Fe5AgF12 (Cmmm)

The starting structure is that of LiCu5F12 (Cmmm), with Cu replaced by Fe, and Li replaced by Ag.

Method
VASP relaxed the atoms and the lattice in PBE+U, with PBE PAW potentials (F, Fe_pv, Ag), a 520 eV cutoff, Gaussian smearing of 0.05 eV, U = 5.3 eV on Fe d and 5×5×2 k-points along the computed cell's own vectors. r2SCAN was run once at that geometry, with no U, from the same starting spins. The spins are collinear and spin–orbit coupling is left out, so no moment has an orbital part. An atom's moment is the part within a sphere round it, so the atoms' moments needn't add up to the cell's. In a test, such moments on V to Ni lay typically 0.2 to 0.4 μB from measured ordered moments. In a test, a search of spin orders like the one below ended with antiparallel spins for three in four known antiferromagnets, and with parallel ones for seven in eight ferromagnets.

Computing times, on virtual CPUs of a shared server
Method | k-points | Work | Runs | Total CPU time
PBE+U (VASP) | 5×5×2 | 1 cell of 18 atoms, relaxed | 9 | 12 h
r2SCAN (VASP) | 5×5×2 | 1 cell of 18 atoms, fixed geometry | 1 | 1.8 h
A total includes any relaxation, mostly from another method's geometry, and further runs for band edges, spin states, other properties or references, whose cells and meshes can differ.

The PBE+U formation energy is against the pure elements, each relaxed by the same method but with no U on Fe. It includes the fitted corrections of Wang et al. (2021) that the Materials Project uses: −0.462 eV for each F and −2.256 eV for each Fe. In a test on known compounds, such values lay typically 0.05 eV per atom from measured enthalpies, and over 0.18 in one case of ten. It doesn't show whether the crystal is stable against other compounds.

Structure
The crystal is orthorhombic, Cmmm (No. 65), with a = 6.929 Å, b = 6.949 Å, c = 9.926 Å. These and the sites are of the conventional cell, and the computed one has 18 atoms.

Element | Site | Position | Spin moment in PBE+U (μB) | Spin moment in r2SCAN (μB)
F | 4h | 0.2040, 0, 1/2 | −0.01 | −0.01
F | 8o | 0.2179, 0, 0.1900 | 0.03 | 0.03
F | 8n | 0, 0.2992, 0.3337 | 0.02 | 0.02
F | 4i | 0, 0.3268, 0 | 0.09 | 0.10
Fe | 4k | 0, 0, 0.3375 | −3.78 | −3.77
Fe | 4l | 0, 1/2, 0.1709 | 4.07 | 3.92
Fe | 2c | 0, 1/2, 1/2 | 3.79 | 3.75
Ag | 2a | 0, 0, 0 | 0.16 | 0.04

Results
Net spin moment of the 18-atom cell: PBE+U gives 4.99 μB, r2SCAN gives 4.55 μB
Formation energy: PBE+U gives −2.421 eV/atom
Volume: PBE+U gives 13.27 Å³ per atom

In PBE+U the state given has antiparallel spins that don't cancel, and a gap at the computed k-points. Its spins started with sizes of 5 μB on Fe. The crystal was first relaxed from a start with parallel spins, and two other patterns of signs were then tried at that geometry. The lower lay 14 meV per atom of Fe below the first state, so it was relaxed in its turn and is the one given. The first had parallel spins, with a net moment of 21.00 μB for this cell. An order that wasn't tried may lie lower. The relaxation kept the symmetry of the atoms and their starting spins. Any distortions of under 0.02 Å were then averaged out.